Relaxed structures: TiS

Biaxial strain was applied to TiS in the (11-20) plane. Positive strain is tensile. The atoms and the rest of the lattice relaxed, so that the only stress is the imposed one.

TiS (P-6m2), +0.8% biaxial strain in the (11-20) plane, relaxed in r2SCAN (VASP):
{"group": "Amm2", "cell": {"a": 3.242, "b": 3.249, "c": 5.704}, "sites": [["S", "2b", 0.5, 0, 0.6672], ["Ti", "2a", 0, 0, 0.9995]]}

TiS (P-6m2), +0.8% biaxial strain in the (11-20) plane, relaxed in PBEsol (Quantum ESPRESSO):
{"group": "Amm2", "cell": {"a": 3.21, "b": 3.202, "c": 5.622}, "sites": [["S", "2b", 0.5, 0, 0.6672], ["Ti", "2a", 0, 0, 0.9994]]}

TiS (P-6m2), +1.6% biaxial strain in the (11-20) plane, relaxed in r2SCAN (VASP):
{"group": "Amm2", "cell": {"a": 3.268, "b": 3.233, "c": 5.749}, "sites": [["S", "2b", 0.5, 0, 0.6676], ["Ti", "2a", 0, 0, 0.9991]]}

TiS (P-6m2), +1.6% biaxial strain in the (11-20) plane, relaxed in PBEsol (Quantum ESPRESSO):
{"group": "Amm2", "cell": {"a": 3.236, "b": 3.185, "c": 5.667}, "sites": [["S", "2b", 0.5, 0, 0.6677], ["Ti", "2a", 0, 0, 0.999]]}

TiS (P-6m2), +2.4% biaxial strain in the (11-20) plane, relaxed in r2SCAN (VASP):
{"group": "Amm2", "cell": {"a": 3.294, "b": 3.219, "c": 5.794}, "sites": [["S", "2b", 0.5, 0, 0.6679], ["Ti", "2a", 0, 0, 0.9988]]}

TiS (P-6m2), +2.4% biaxial strain in the (11-20) plane, relaxed in PBEsol (Quantum ESPRESSO):
{"group": "Amm2", "cell": {"a": 3.261, "b": 3.17, "c": 5.711}, "sites": [["S", "2b", 0.5, 0, 0.668], ["Ti", "2a", 0, 0, 0.9986]]}

TiS (P-6m2), +2.4% biaxial strain in the (11-20) plane, other dimensions held, relaxed in r2SCAN (VASP):
{"group": "Amm2", "cell": {"a": 3.294, "b": 3.267, "c": 5.794}, "sites": [["S", "2b", 0.5, 0, 0.6674], ["Ti", "2a", 0, 0, 0.9993]]}

TiS (P-6m2), +2.4% biaxial strain in the (11-20) plane, other dimensions held, relaxed in PBEsol (SIESTA):
{"group": "Amm2", "cell": {"a": 3.282, "b": 3.227, "c": 5.723}, "sites": [["S", "2b", 0.5, 0, 0.6675], ["Ti", "2a", 0, 0, 0.9991]]}
